Relaxed structures: Zr2CN

The C and N atoms of Zr2CN were arranged in different patterns on the sites that they share. All patterns used one cell of 12 atoms with 6 of these sites, and the atoms and the lattice relaxed.

Zr2CN (P4mm), relaxed in PBE (Quantum ESPRESSO):
{"group": "P4mm", "cell": {"a": 3.29, "c": 13.959}, "sites": [["C", "1a", 0, 0, 0.0026], ["C", "1b", 0.5, 0.5, 0.4987], ["C", "1b", 0.5, 0.5, 0.8319], ["N", "1a", 0, 0, 0.333], ["N", "1a", 0, 0, 0.6655], ["N", "1b", 0.5, 0.5, 0.1683], ["Zr", "1a", 0, 0, 0.1657], ["Zr", "1a", 0, 0, 0.4999], ["Zr", "1a", 0, 0, 0.8334], ["Zr", "1b", 0.5, 0.5, 0.3346], ["Zr", "1b", 0.5, 0.5, 0.6666], ["Zr", "1b", 0.5, 0.5, 0.9998]]}

Zr2CN (P4/mmm), P4/mmm order with 67% unlike pairs, relaxed in PBE (Quantum ESPRESSO):
{"group": "P4/mmm", "cell": {"a": 3.291, "c": 4.643}, "sites": [["C", "1a", 0, 0, 0], ["N", "1d", 0.5, 0.5, 0.5], ["Zr", "1b", 0, 0, 0.5], ["Zr", "1c", 0.5, 0.5, 0]]}

Zr2CN (P4/mmm), P4/mmm order with 22% unlike pairs, relaxed in PBE (Quantum ESPRESSO):
{"group": "P4/mmm", "cell": {"a": 3.289, "c": 13.976}, "sites": [["C", "1a", 0, 0, 0], ["C", "2h", 0.5, 0.5, 0.1705], ["N", "1d", 0.5, 0.5, 0.5], ["N", "2g", 0, 0, 0.3363], ["Zr", "1b", 0, 0, 0.5], ["Zr", "1c", 0.5, 0.5, 0], ["Zr", "2g", 0, 0, 0.1666], ["Zr", "2h", 0.5, 0.5, 0.3328]]}
